WTi4N5 (P-6m2)

WTi4N5 was modelled from WMo4N5 (P-6m2; itself made from MoN by substitution) by replacing Mo by Ti.

How was it computed?
Structure relaxed by PBEsol in a DFT program. Also run on that structure: the hybrid HSE06. Relaxed separately: the machine-learned potential PET-OMat-S and r2SCAN.

Computing times, on virtual CPUs of a shared AMD EPYC server
Method | k-points | One run
PBEsol | 12×12×2 | 52 s on 1 CPU
r2SCAN | 12×12×2 | 69 s on 1 CPU
HSE06 | 11×11×2 | 42 s on 6 CPUs
PET-OMat-S | n/a | under 1 s on 1 CPU
PBEsol+DMFT (w2dynamics) | 20×20×4 | not given
One run is the wall time to compute the 10-atom cell from scratch, at fixed geometry with those k-points, plus any analysis of its bands, orbitals and charges, which differs between methods. DMFT's k-points and times are for primitive cells, which can have fewer atoms, and one run covers its bands and all the iterations of its loop.

HSE06 tends to make a metal's bands too wide and its moments too large, so a GGA is often nearer to measurement. The density of states is a broadened average over interpolated bands, and can be 20% or more from the value at the Fermi level itself. The spins were started parallel, and another order may lie lower.

Where are the atoms?
Hexagonal, P-6m2 (No. 187), with a = 2.857 Å, c = 13.603 Å
N 1e (2/3, 1/3, 0), 2i (2/3, 1/3, 0.1980), 2i (2/3, 1/3, 0.4021)
Ti 2g (0, 0, 0.0983), 2g (0, 0, 0.2936)
W 1b (0, 0, 1/2)

What does the calculation predict?
Property | Method and value
Formation energy (eV/atom) | PBEsol gives −1.428, PET-OMat-S gives −1.324
Spin moment per atom (μB) | PBEsol gives 0.12, HSE06 gives 0.27, r2SCAN gives 0.27
Volume per atom (Å³) | PBEsol gives 9.62, PET-OMat-S gives 9.93
Bulk modulus (GPa) | PBEsol gives 296, PET-OMat-S gives 275
Density of states at E_F (states/eV per atom) | PBEsol gives 0.61, HSE06 gives 0.22, r2SCAN gives 0.34
Shear modulus (GPa) | PBEsol gives 190, PET-OMat-S gives 191
Debye temperature from elasticity (K) | PBEsol gives 771, PET-OMat-S gives 777
Highest phonon at Γ (cm⁻¹) | PBEsol gives 656, PET-OMat-S gives 626

It has no band gap in PBEsol, and the states at the Fermi level are mainly Ti d. It has none in HSE06 either. Dynamical mean-field theory (PBEsol+DMFT in w2dynamics; U = 4.6 eV and J = 0.57 eV on Ti d; a static U of 6 eV on N p) describes the paramagnet at 600 K. Such results depend on U and J, and some true Mott insulators stay metals. The paramagnet is a Fermi liquid. It has a mass enhancement of 1.3 and no large unscreened d moment.

What is known of its stability?
At 0 K, PBEsol finds no imaginary vibration at the zone centre.